Relaxed structures: Ag2CuSn

Superlattices of Ag2CuSn and Ag2CoSn were built with (100) interfaces. Each has n planes of Cu and then n of Co, and n was varied. Indices refer to the conventional cell of the ordered crystal (Pm). Each stands free: its atoms and lattice relaxed, so the two kinds of layer share one in-plane lattice. The two pure crystals are given unstrained, in the same structure.

Ag4CoCuSn2 (Pm), 2 + 2 superlattice, spin-polarized, relaxed in PBEsol:
{"group": "Pm", "cell": {"a": 5.817, "b": 4.568, "c": 10.009, "beta": 90.23}, "sites": [["Ag", "1a", 0.2372, 0, 0.5725], ["Ag", "1a", 0.2419, 0, 0.0738], ["Ag", "1a", 0.4999, 0, 0.8396], ["Ag", "1a", 0.5038, 0, 0.3417], ["Ag", "1a", 0.7505, 0, 0.589], ["Ag", "1a", 0.7551, 0, 0.0882], ["Ag", "1b", 0.7556, 0.5, 0.4228], ["Ag", "1b", 0.7661, 0.5, 0.9244], ["Co", "1b", 0.0286, 0.5, 0.1889], ["Co", "1b", 0.23, 0.5, 0.3965], ["Cu", "1b", 0.0068, 0.5, 0.6576], ["Cu", "1b", 0.2392, 0.5, 0.9218], ["Sn", "1a", 0.0088, 0, 0.8284], ["Sn", "1a", 0.0129, 0, 0.3265], ["Sn", "1b", 0.4763, 0.5, 0.6597], ["Sn", "1b", 0.4874, 0.5, 0.1685]]}
